Tetragonal HfFeNi from first principles

This crystal was derived from ZrNi2 (Fd-3m) by replacing Zr by Hf, then making a 2 + 2 superlattice of Ni and Fe (001) planes.

Structure relaxed by PBE in the program VASP. Relaxed separately: the machine-learned potential MACE-MPA-0.

Computing times, on virtual CPUs of a shared server
Method | k-points | One run
PBE (VASP) | 6×6×5 | 4.7 min on 4 CPUs
MACE-MPA-0 | n/a | under 1 s on 1 CPU
One run is the wall time to compute the 12-atom cell from scratch, at fixed geometry with those k-points, plus any analysis of its bands, orbitals and charges, which differs between methods.

The density of states is a broadened average over interpolated bands, and can be 20% or more from the value at the Fermi level itself. The spins were started parallel, and another order may lie lower.

The crystal is tetragonal (P-4m2). Its primitive cell in fractional coordinates:
a, b, c = 4.895, 4.895, 6.984 Å; α, β, γ = 90°, 90°, 90°
Fe 0.2481 0.5 0.1251
Fe 0 0.2519 0.3749
Fe 0 0.7481 0.3749
Fe 0.7519 0.5 0.1251
Ni 0.7501 0 0.6224
Ni 0.5 0.7499 0.8776
Ni 0.5 0.2501 0.8776
Ni 0.2499 0 0.6224
Hf 0 0 0.9974
Hf 0.5 0.5 0.5026
Hf 0.5 0 0.25
Hf 0 0.5 0.75

Property | PBE | MACE-MPA-0
Formation energy (eV/atom) | −0.384 | −0.402
Spin moment per atom (μB) | 0.50 | n/a
Volume per atom (Å³) | 13.94 | 14.06
Bulk modulus (GPa) | n/a | 170
Density of states within 0.4 eV of E_F (states/eV per atom) | 0.96 | n/a

It has no band gap in PBE, and the states at the Fermi level are mainly Fe d and Ni d.

At 0 K, MACE-MPA-0 finds no imaginary vibration in a supercell of 48 atoms.